Trigonal LuCuP2Se6 from first principles

LuCuP2Se6 was modelled from ScAgP2Se6 (P-31c) by replacing Ag by Cu, then replacing Sc by Lu.

Method
The geometry is from r2SCAN+D3(BJ) (VASP, 500 eV cutoff) under symmetry constraints. Single-point runs followed with the hybrid HSE06+D3(BJ) (VASP).

Computing times, on virtual CPUs of a shared Intel Xeon server
Method | k-points | One run
r2SCAN+D3(BJ) (VASP) | 4×4×2 | not given
r2SCAN+D3(BJ) (GPAW) | 4×4×2 | 14 min on 8 CPUs
r2SCAN (GPAW) | 4×4×2 | 14 min on 8 CPUs
MVS (VASP) | 4×4×2 | not given
B3LYP (VASP) | 2×2×1 | not given
HSE06+D3(BJ) (VASP) | 2×2×1 | not given
One run is the wall time to compute the 20-atom cell from scratch, at fixed geometry with those k-points, plus any analysis of its bands, orbitals and charges, which differs between methods.

A machine-learned potential finds that this structure, once disturbed, distorts and gains at least 6 meV per atom. The formation energy's elemental references include orthorhombic P.

Structure
data_LuCuP2Se6
_symmetry_space_group_name_H-M 'P-31c'
_symmetry_Int_Tables_number 163
_cell_length_a 6.411
_cell_length_b 6.411
_cell_length_c 13.397
_cell_angle_alpha 90
_cell_angle_beta 90
_cell_angle_gamma 120
loop_
_atom_site_label
_atom_site_fract_x
_atom_site_fract_y
_atom_site_fract_z
P1 0.6667 0.3333 0.1666
Lu1 0 0 0.25
Se1 0.002 0.3474 0.122
Cu1 0.3333 0.6667 0.25

Properties
Band gap (eV): r2SCAN+D3(BJ) gives 1.12, HSE06+D3(BJ) gives 1.88
Formation energy (eV/atom): r2SCAN+D3(BJ) gives −0.619
Volume per atom (Å³): r2SCAN+D3(BJ) gives 23.84
Harmonic-mean electron mass (m_e): r2SCAN+D3(BJ) gives 0.782

In r2SCAN+D3(BJ) the gap is indirect; the valence edge is mainly Cu d and Se p. The machine-learned potential PET-OMAD-S+D3(BJ) disagrees on the volume per atom, giving 21.27 Å³. The hybrid B3LYP in the program VASP disagrees on the band gap, giving 2.36 eV.

Stability
At 0 K, the machine-learned potential PET-OMAD-S+D3(BJ) finds it unstable, with imaginary vibration at the zone centre (down to 62i cm⁻¹).